Relaxed structures: Ni6Zn2N

In Ni6Zn2N, every Ni atom was replaced by Mg, Cu or Pt. Each began in the structure of Ni6Zn2N, and the atoms and the lattice relaxed within its symmetry.

Ni6Zn2N (Fm-3m), relaxed in rev-vdW-DF2 (VASP):
{"group": "Fm-3m", "cell": {"a": 7.275}, "sites": [["N", "4a", 0, 0, 0], ["Ni", "24e", 0, 0, 0.2563], ["Zn", "8c", 0.25, 0.25, 0.25]]}

Ni6Zn2N (Fm-3m), relaxed in r2SCAN+rVV10 (our DFT code):
{"group": "Fm-3m", "cell": {"a": 7.206}, "sites": [["N", "4a", 0, 0, 0], ["Ni", "24e", 0, 0, 0.2561], ["Zn", "8c", 0.25, 0.25, 0.25]]}

Ni6Zn2N (Fm-3m), relaxed in r2SCAN-L (VASP):
{"group": "Fm-3m", "cell": {"a": 7.283}, "sites": [["N", "4a", 0, 0, 0], ["Ni", "24e", 0, 0, 0.2564], ["Zn", "8c", 0.25, 0.25, 0.25]]}

Ni6Zn2N (Fm-3m), relaxed in HISS (our DFT code):
{"group": "Fm-3m", "cell": {"a": 7.221}, "sites": [["N", "4a", 0, 0, 0], ["Ni", "24e", 0, 0, 0.2535], ["Zn", "8c", 0.25, 0.25, 0.25]]}

Ni6Zn2N (Fm-3m), relaxed in HSE06 (our DFT code):
{"group": "Fm-3m", "cell": {"a": 7.249}, "sites": [["N", "4a", 0, 0, 0], ["Ni", "24e", 0, 0, 0.2538], ["Zn", "8c", 0.25, 0.25, 0.25]]}

Mg6Zn2N (Fm-3m), relaxed in PBEsol (our DFT code):
{"group": "Fm-3m", "cell": {"a": 8.542}, "sites": [["Mg", "24e", 0, 0, 0.2474], ["N", "4a", 0, 0, 0], ["Zn", "8c", 0.25, 0.25, 0.25]]}

Mg6Zn2N (Fm-3m), relaxed in rev-vdW-DF2 (VASP):
{"group": "Fm-3m", "cell": {"a": 8.568}, "sites": [["Mg", "24e", 0, 0, 0.2478], ["N", "4a", 0, 0, 0], ["Zn", "8c", 0.25, 0.25, 0.25]]}

Mg6Zn2N (Fm-3m), relaxed in r2SCAN+rVV10 (our DFT code):
{"group": "Fm-3m", "cell": {"a": 8.531}, "sites": [["Mg", "24e", 0, 0, 0.2468], ["N", "4a", 0, 0, 0], ["Zn", "8c", 0.25, 0.25, 0.25]]}

Mg6Zn2N (Fm-3m), relaxed in r2SCAN-L (VASP):
{"group": "Fm-3m", "cell": {"a": 8.491}, "sites": [["Mg", "24e", 0, 0, 0.2478], ["N", "4a", 0, 0, 0], ["Zn", "8c", 0.25, 0.25, 0.25]]}

Mg6Zn2N (Fm-3m), relaxed in HISS (our DFT code):
{"group": "Fm-3m", "cell": {"a": 8.6}, "sites": [["Mg", "24e", 0, 0, 0.2456], ["N", "4a", 0, 0, 0], ["Zn", "8c", 0.25, 0.25, 0.25]]}

Mg6Zn2N (Fm-3m), relaxed in HSE06 (our DFT code):
{"group": "Fm-3m", "cell": {"a": 8.611}, "sites": [["Mg", "24e", 0, 0, 0.2462], ["N", "4a", 0, 0, 0], ["Zn", "8c", 0.25, 0.25, 0.25]]}

Cu6Zn2N (Fm-3m), relaxed in PBEsol (our DFT code):
{"group": "Fm-3m", "cell": {"a": 7.452}, "sites": [["Cu", "24e", 0, 0, 0.2602], ["N", "4a", 0, 0, 0], ["Zn", "8c", 0.25, 0.25, 0.25]]}

Cu6Zn2N (Fm-3m), relaxed in rev-vdW-DF2 (VASP):
{"group": "Fm-3m", "cell": {"a": 7.543}, "sites": [["Cu", "24e", 0, 0, 0.2607], ["N", "4a", 0, 0, 0], ["Zn", "8c", 0.25, 0.25, 0.25]]}

Cu6Zn2N (Fm-3m), relaxed in r2SCAN+rVV10 (our DFT code):
{"group": "Fm-3m", "cell": {"a": 7.456}, "sites": [["Cu", "24e", 0, 0, 0.2606], ["N", "4a", 0, 0, 0], ["Zn", "8c", 0.25, 0.25, 0.25]]}

Cu6Zn2N (Fm-3m), relaxed in r2SCAN-L (VASP):
{"group": "Fm-3m", "cell": {"a": 7.541}, "sites": [["Cu", "24e", 0, 0, 0.2608], ["N", "4a", 0, 0, 0], ["Zn", "8c", 0.25, 0.25, 0.25]]}

Cu6Zn2N (Fm-3m), relaxed in HISS (our DFT code):
{"group": "Fm-3m", "cell": {"a": 7.563}, "sites": [["Cu", "24e", 0, 0, 0.2581], ["N", "4a", 0, 0, 0], ["Zn", "8c", 0.25, 0.25, 0.25]]}

Cu6Zn2N (Fm-3m), relaxed in HSE06 (our DFT code):
{"group": "Fm-3m", "cell": {"a": 7.579}, "sites": [["Cu", "24e", 0, 0, 0.2587], ["N", "4a", 0, 0, 0], ["Zn", "8c", 0.25, 0.25, 0.25]]}

Pt6Zn2N (Fm-3m), relaxed in PBEsol (our DFT code):
{"group": "Fm-3m", "cell": {"a": 7.989}, "sites": [["N", "4a", 0, 0, 0], ["Pt", "24e", 0, 0, 0.2564], ["Zn", "8c", 0.25, 0.25, 0.25]]}

Pt6Zn2N (Fm-3m), relaxed in rev-vdW-DF2 (VASP):
{"group": "Fm-3m", "cell": {"a": 8.061}, "sites": [["N", "4a", 0, 0, 0], ["Pt", "24e", 0, 0, 0.2567], ["Zn", "8c", 0.25, 0.25, 0.25]]}

Pt6Zn2N (Fm-3m), relaxed in r2SCAN+rVV10 (our DFT code):
{"group": "Fm-3m", "cell": {"a": 8.005}, "sites": [["N", "4a", 0, 0, 0], ["Pt", "24e", 0, 0, 0.2566], ["Zn", "8c", 0.25, 0.25, 0.25]]}

Pt6Zn2N (Fm-3m), relaxed in r2SCAN-L (VASP):
{"group": "Fm-3m", "cell": {"a": 8.102}, "sites": [["N", "4a", 0, 0, 0], ["Pt", "24e", 0, 0, 0.2569], ["Zn", "8c", 0.25, 0.25, 0.25]]}

Pt6Zn2N (Fm-3m), relaxed in HISS (our DFT code):
{"group": "Fm-3m", "cell": {"a": 7.994}, "sites": [["N", "4a", 0, 0, 0], ["Pt", "24e", 0, 0, 0.2548], ["Zn", "8c", 0.25, 0.25, 0.25]]}

Pt6Zn2N (Fm-3m), relaxed in HSE06 (our DFT code):
{"group": "Fm-3m", "cell": {"a": 8.021}, "sites": [["N", "4a", 0, 0, 0], ["Pt", "24e", 0, 0, 0.2553], ["Zn", "8c", 0.25, 0.25, 0.25]]}

Pt6Zn2N (Fm-3m), held on the lattice of Ni6Zn2N, relaxed in r2SCAN (our DFT code):
{"group": "Fm-3m", "cell": {"a": 7.231}, "sites": [["N", "4a", 0, 0, 0], ["Pt", "24e", 0, 0, 0.2576], ["Zn", "8c", 0.25, 0.25, 0.25]]}

Pt6Zn2N (Fm-3m), held on the lattice of Ni6Zn2N, relaxed in PBEsol (our DFT code):
{"group": "Fm-3m", "cell": {"a": 7.209}, "sites": [["N", "4a", 0, 0, 0], ["Pt", "24e", 0, 0, 0.2575], ["Zn", "8c", 0.25, 0.25, 0.25]]}

Pt6Zn2N (Fm-3m), held on the lattice of Ni6Zn2N, relaxed in rev-vdW-DF2 (VASP):
{"group": "Fm-3m", "cell": {"a": 7.275}, "sites": [["N", "4a", 0, 0, 0], ["Pt", "24e", 0, 0, 0.2578], ["Zn", "8c", 0.25, 0.25, 0.25]]}

Pt6Zn2N (Fm-3m), held on the lattice of Ni6Zn2N, relaxed in r2SCAN+rVV10 (our DFT code):
{"group": "Fm-3m", "cell": {"a": 7.206}, "sites": [["N", "4a", 0, 0, 0], ["Pt", "24e", 0, 0, 0.2576], ["Zn", "8c", 0.25, 0.25, 0.25]]}

Pt6Zn2N (Fm-3m), held on the lattice of Ni6Zn2N, relaxed in r2SCAN-L (VASP):
{"group": "Fm-3m", "cell": {"a": 7.283}, "sites": [["N", "4a", 0, 0, 0], ["Pt", "24e", 0, 0, 0.2579], ["Zn", "8c", 0.25, 0.25, 0.25]]}

Pt6Zn2N (Fm-3m), held on the lattice of Ni6Zn2N, relaxed in HISS (our DFT code):
{"group": "Fm-3m", "cell": {"a": 7.22}, "sites": [["N", "4a", 0, 0, 0], ["Pt", "24e", 0, 0, 0.2569], ["Zn", "8c", 0.25, 0.25, 0.25]]}

Pt6Zn2N (Fm-3m), held on the lattice of Ni6Zn2N, relaxed in HSE06 (our DFT code):
{"group": "Fm-3m", "cell": {"a": 7.249}, "sites": [["N", "4a", 0, 0, 0], ["Pt", "24e", 0, 0, 0.2571], ["Zn", "8c", 0.25, 0.25, 0.25]]}
